Crystal record: La3Ga4 (Immm)

The starting structure is a calculated one from the Alexandria database (agm003289739).

Structure relaxed by r2SCAN in our DFT code. Relaxed separately: the hybrid HSE06 (our DFT code), PBEsol (our DFT code) and the machine-learned potential MACE-MPA-0.

Computing times, on virtual CPUs of a shared AMD EPYC server
Method | k-points | One run
r2SCAN (our DFT code) | 9×9×9 | 2.3 min on 1 CPU
r2SCAN (VASP) | 9×9×9 | not given
PBEsol (our DFT code) | 9×9×9 | 1.7 min on 1 CPU
r2SCAN+rVV10+SOC (our DFT code) | 9×9×9 | 90 s on 4 CPUs
HSE06 (our DFT code) | 7×7×7 | 58 s on 8 CPUs
MACE-MPA-0 | n/a | under 1 s on 1 CPU
One run is the wall time to compute the 7-atom cell from scratch, at fixed geometry with those k-points, plus any analysis of its bands, orbitals and charges, which differs between methods.

HSE06 tends to make a metal's bands too wide and its moments too large, so a GGA is often nearer to measurement. The density of states is a broadened average over interpolated bands, and can be 20% or more from the value at the Fermi level itself.

data_La3Ga4
_symmetry_space_group_name_H-M 'Immm'
_symmetry_Int_Tables_number 71
_cell_length_a 4.256
_cell_length_b 4.537
_cell_length_c 19.097
_cell_angle_alpha 90
_cell_angle_beta 90
_cell_angle_gamma 90
loop_
_atom_site_label
_atom_site_fract_x
_atom_site_fract_y
_atom_site_fract_z
Ga1 0 0 0.435
Ga2 0 0.5 0.1389
La1 0 0 0
La2 0.5 0 0.1834

Property | r2SCAN | HSE06 | PBEsol | MACE-MPA-0
Formation energy (eV/atom) | −0.748 | −0.751 | −0.646 | −0.656
Volume per atom (Å³) | 26.34 | 26.53 | 25.16 | 26.33
Bulk modulus (GPa) | n/a | n/a | n/a | 44
Density of states at E_F (states/eV per atom) | 0.57 | 0.49 | 0.73 | n/a

It has no band gap in r2SCAN, and the states at the Fermi level are mainly La d and Ga p. It has none in HSE06 either.

At 0 K, MACE-MPA-0 finds no imaginary vibration in a supercell of 28 atoms.